Relaxed structures: HfVO4

Films of HfVO4 with (010) faces were cut to different thicknesses. Each has the bulk's composition, and bare surfaces. Indices refer to the conventional cell of the ordered crystal (Pc). The in-plane lattice was held at the bulk's, and all atoms relaxed.

HfVO4 (Pc), spin-polarized, relaxed in PBE (VASP):
{"group": "Pc", "cell": {"a": 4.913, "b": 4.937, "c": 5.354, "beta": 96.27}, "sites": [["Hf", "2a", 0.2934, 0.2161, 0.713], ["O", "2a", 0.0478, 0.0469, 0.3859], ["O", "2a", 0.4318, 0.4361, 0.3994], ["O", "2a", 0.5536, 0.0534, 0.0432], ["O", "2a", 0.916, 0.455, 0.6394], ["V", "2a", 0.7574, 0.2763, 0.319]]}

The (010) surface of HfVO4 (Pc), 4.9 Å film, spin-polarized, relaxed in PBE (VASP):
12
Lattice="5.3537 -0.0001 0 -0.5365 4.8831 0 0 0 17.474" pbc="T T F"
O 2.639 0.142 6.645
O -0.23 2.299 6.645
V 3.881 1.22 7.346
Hf 0.936 3.662 7.693
O 2.719 2.551 8.098
O 4.508 4.774 8.098
O 0.042 2.551 9.376
O 1.831 4.774 9.376
Hf 3.613 3.662 9.781
V 1.204 1.221 10.128
O 5.315 0.142 10.829
O 2.447 2.299 10.829

The (010) surface of HfVO4 (Pc), 9.9 Å film, spin-polarized, relaxed in PBE (VASP):
24
Lattice="5.3537 -0.0001 0 -0.5365 4.8831 0 0 0 22.411" pbc="T T F"
O 0.001 2.278 6.509
O 3.174 0.173 6.589
V 4.108 1.356 7.438
Hf 1.295 3.544 7.521
O 2.933 2.687 8.196
O 1.632 0.265 8.676
O 4.431 0.36 9.006
O 0.137 2.73 9.021
V 0.657 1.071 9.884
Hf 3.733 3.359 10.152
O 2.093 2.085 10.928
O -0.106 4.508 11.057
O 2.571 4.508 11.354
O 4.769 2.085 11.483
Hf 1.056 3.359 12.26
V 3.334 1.071 12.527
O 1.754 0.36 13.405
O 2.814 2.73 13.39
O 4.309 0.265 13.735
O 0.256 2.687 14.215
Hf 3.972 3.544 14.89
V 1.431 1.356 14.973
O 0.497 0.173 15.822
O 2.677 2.278 15.902

The (010) surface of HfVO4 (Pc), 14.8 Å film, spin-polarized, relaxed in PBE (VASP):
36
Lattice="5.3537 -0.0001 0 -0.5365 4.8831 0 0 0 27.3481" pbc="T T F"
O 0.034 2.317 6.499
O 3.212 0.218 6.598
V 4.15 1.4 7.446
Hf 1.327 3.583 7.514
O 2.961 2.722 8.185
O 1.664 0.295 8.679
O 4.466 0.384 9.009
O 0.147 2.756 8.998
V 0.702 1.112 9.891
Hf 3.772 3.402 10.144
O 2.128 2.163 10.88
O -0.042 4.533 11.05
O 4.807 2.08 11.435
O 2.674 4.593 11.423
Hf 1.088 3.376 12.269
V 3.449 1.104 12.578
O 2.85 2.693 13.356
O 1.826 0.331 13.459
O 4.503 0.331 13.889
O 0.173 2.693 13.992
V 0.772 1.104 14.771
Hf 3.765 3.376 15.079
O 2.13 2.08 15.913
O -0.002 4.593 15.925
O 2.635 4.533 16.298
O 4.805 2.163 16.468
Hf 1.095 3.402 17.204
V 3.378 1.112 17.457
O 1.789 0.384 18.339
O 2.823 2.756 18.35
O 4.341 0.295 18.669
O 0.284 2.722 19.163
Hf 4.004 3.583 19.834
V 1.473 1.4 19.902
O 0.535 0.218 20.75
O 2.711 2.317 20.849
